Relaxed structures: Ti2PtSe6

In Ti2PtSe6 at 6 GPa, every Se atom was replaced by S or Te. Each began in the structure of Ti2PtSe6, and the atoms and the lattice relaxed at 6 GPa within its symmetry.

Ti2PtSe6 (C2/m), at 6 GPa, relaxed in r2SCAN+rVV10:
{"group": "C2/m", "cell": {"a": 15.103, "b": 3.526, "c": 7.051, "beta": 106.33}, "sites": [["Pt", "2a", 0, 0, 0], ["Se", "4i", 0.007, 0.5, 0.7541], ["Se", "4i", 0.16, 0, 0.5771], ["Se", "4i", 0.1724, 0, 0.0733], ["Ti", "4i", 0.1653, 0.5, 0.3253]]}

Ti2PtS6 (C2/m), at 6 GPa, relaxed in r2SCAN+D3(BJ):
{"group": "C2/m", "cell": {"a": 14.439, "b": 3.391, "c": 6.67, "beta": 104.94}, "sites": [["Pt", "2a", 0, 0, 0], ["S", "4i", 0.0048, 0.5, 0.7543], ["S", "4i", 0.1621, 0, 0.5756], ["S", "4i", 0.1703, 0, 0.073], ["Ti", "4i", 0.1663, 0.5, 0.3248]]}

Ti2PtS6 (C2/m), at 6 GPa, relaxed in rVV10:
{"group": "C2/m", "cell": {"a": 14.594, "b": 3.434, "c": 6.711, "beta": 104.63}, "sites": [["Pt", "2a", 0, 0, 0], ["S", "4i", 0.0043, 0.5, 0.7503], ["S", "4i", 0.1622, 0, 0.5773], ["S", "4i", 0.1711, 0, 0.0726], ["Ti", "4i", 0.1667, 0.5, 0.3253]]}

Ti2PtS6 (C2/m), at 6 GPa, relaxed in r2SCAN+rVV10:
{"group": "C2/m", "cell": {"a": 14.492, "b": 3.399, "c": 6.681, "beta": 105.03}, "sites": [["Pt", "2a", 0, 0, 0], ["S", "4i", 0.0045, 0.5, 0.7545], ["S", "4i", 0.1624, 0, 0.5759], ["S", "4i", 0.17, 0, 0.0733], ["Ti", "4i", 0.1663, 0.5, 0.3249]]}

Ti2PtS6 (C2/m), at 6 GPa, relaxed in HSE06+D3(BJ):
{"group": "C2/m", "cell": {"a": 14.178, "b": 3.348, "c": 6.57, "beta": 105.1}, "sites": [["Pt", "2a", 0, 0, 0], ["S", "4i", 0.0074, 0.5, 0.753], ["S", "4i", 0.161, 0, 0.5755], ["S", "4i", 0.1723, 0, 0.0707], ["Ti", "4i", 0.1646, 0.5, 0.3225]]}

Ti2PtTe6 (C2/m), at 6 GPa, relaxed in r2SCAN+D3(BJ):
{"group": "C2/m", "cell": {"a": 16.158, "b": 3.736, "c": 7.598, "beta": 106.3}, "sites": [["Pt", "2a", 0, 0, 0], ["Te", "4i", 0.0037, 0.5, 0.7536], ["Te", "4i", 0.1555, 0, 0.5895], ["Te", "4i", 0.1723, 0, 0.0796], ["Ti", "4i", 0.1707, 0.5, 0.3403]]}

Ti2PtTe6 (C2/m), at 6 GPa, relaxed in rVV10:
{"group": "C2/m", "cell": {"a": 16.373, "b": 3.783, "c": 7.68, "beta": 106.03}, "sites": [["Pt", "2a", 0, 0, 0], ["Te", "4i", 0.0025, 0.5, 0.7499], ["Te", "4i", 0.1552, 0, 0.5927], ["Te", "4i", 0.173, 0, 0.0814], ["Ti", "4i", 0.1721, 0.5, 0.3435]]}

Ti2PtTe6 (C2/m), at 6 GPa, relaxed in r2SCAN+rVV10:
{"group": "C2/m", "cell": {"a": 16.204, "b": 3.742, "c": 7.613, "beta": 106.08}, "sites": [["Pt", "2a", 0, 0, 0], ["Te", "4i", 0.0031, 0.5, 0.754], ["Te", "4i", 0.1556, 0, 0.5905], ["Te", "4i", 0.1718, 0, 0.0803], ["Ti", "4i", 0.1712, 0.5, 0.3414]]}

Ti2PtTe6 (C2/m), at 6 GPa, relaxed in HSE06+D3(BJ) (doubtful: this method may have relaxed the cell to another structure than the given one):
{"group": "C2/m", "cell": {"a": 16.015, "b": 3.567, "c": 7.398, "beta": 109.51}, "sites": [["Pt", "2a", 0, 0, 0], ["Te", "4i", 0.0184, 0.5, 0.7373], ["Te", "4i", 0.1675, 0, 0.5785], ["Te", "4i", 0.1744, 0, 0.0578], ["Ti", "4i", 0.1486, 0.5, 0.2984]]}
